Relaxed structures: LaCuSb2

Films of LaCuSb2 with (100) faces were cut to different thicknesses. Each has the bulk's composition, and bare surfaces. Indices refer to the conventional cell of the ordered crystal (P4/nmm). The in-plane lattice was held at the bulk's, and all atoms relaxed.

The (100) surface of LaCuSb2 (P4/nmm), 4.3 Å film, relaxed in PBEsol (VASP):
8
Lattice="4.3421 0 0 0 10.1902 0 0 0 15.1711" pbc="T T F"
Sb 0 4.958 5.828
Cu 2.171 5.934 6.744
Sb 2.171 9.721 6.739
La 2.171 2.851 6.902
La 0 7.339 8.27
Sb 0 0.469 8.432
Cu 0 4.256 8.427
Sb 2.171 5.232 9.343

The (100) surface of LaCuSb2 (P4/nmm), 6.5 Å film, relaxed in PBEsol (VASP):
12
Lattice="4.3421 0 0 0 10.1902 0 0 0 17.3423" pbc="T T F"
Sb 0 4.034 6.276
La 0 7.499 6.466
Sb 2.171 9.967 6.489
Cu 2.171 4.987 7.18
La 2.171 2.376 8.671
Cu 0 5.057 8.671
Sb 2.171 7.067 8.671
Sb 0 9.965 8.671
Cu 2.171 4.987 10.163
La 0 7.499 10.877
Sb 2.171 9.967 10.853
Sb 0 4.034 11.067

The (100) surface of LaCuSb2 (P4/nmm), 8.7 Å film, relaxed in PBEsol (VASP):
16
Lattice="4.3421 0 0 0 10.1902 0 0 0 19.5134" pbc="T T F"
Sb 0 4.101 6.31
Sb 2.171 10.004 6.556
La 0 7.401 6.682
Cu 2.171 5.146 7.136
La 2.171 2.48 8.384
Sb 0 10.039 8.547
Cu 0 5.177 8.801
Sb 2.171 6.916 8.949
Sb 0 3.274 10.565
Cu 2.171 5.013 10.712
Sb 2.171 0.151 10.967
La 0 7.71 11.129
Cu 0 5.044 12.378
La 2.171 2.79 12.831
Sb 0 0.186 12.958
Sb 2.171 6.089 13.203
